Crystal record: Sc2OSSe (I-4m2)

Sc2OSSe was modelled from Bi2OSSe (I-4m2; itself made from Bi2O2Se by substitution) by replacing Bi by Sc.

The geometry is from PBE (VASP, 520 eV cutoff) under symmetry constraints. Single-point runs followed with r2SCAN (VASP). Values from the machine-learned potential MACE-MPA-0 follow a separate relaxation.

Computing times, on virtual CPUs of a shared server
Method | k-points | One run
PBE (VASP) | 9×9×9 | 1.8 min on 1 CPU
r2SCAN (VASP) | 9×9×9 | 2.5 min on 2 CPUs
MACE-MPA-0 | n/a | under 1 s on 1 CPU
One run is the wall time to compute the 5-atom cell from scratch, at fixed geometry with those k-points, plus any analysis of its bands, orbitals and charges, which differs between methods.

A machine-learned potential finds that this structure, once disturbed, distorts and gains at least 511 meV per atom. The formation energy's elemental references include the S8 molecule.

The crystal is tetragonal (I-4m2). Its primitive cell in extended XYZ format, in Å:
5
Lattice="-3.9337 0 0 0 3.9337 0 1.9669 -1.9669 -6.1135" pbc="T T T"
O 0 1.967 -3.057
S -1.967 0 -3.057
Se 0 0 0
Sc -1.967 1.967 -1.799
Sc 0 0 -4.314

At 0 K, local-orbital PBE in the program CP2K finds it unstable, with imaginary vibration at the zone centre (down to 187i cm⁻¹).

Property | Method and value
Band gap (eV) | PBE gives 1.12, r2SCAN gives 1.57
Formation energy (eV/atom) | PBE gives −1.766, MACE-MPA-0 gives −1.827
Volume per atom (Å³) | PBE gives 18.92, MACE-MPA-0 gives 18.06
Harmonic-mean electron mass (m_e) | PBE gives 0.329
Harmonic-mean hole mass (m_e) | PBE gives 0.43
Highest TO phonon at Γ (cm⁻¹) | MACE-MPA-0 gives 465

In PBE the gap is indirect; the valence edge is mainly Se p and O p; the conduction edge is mainly Sc d.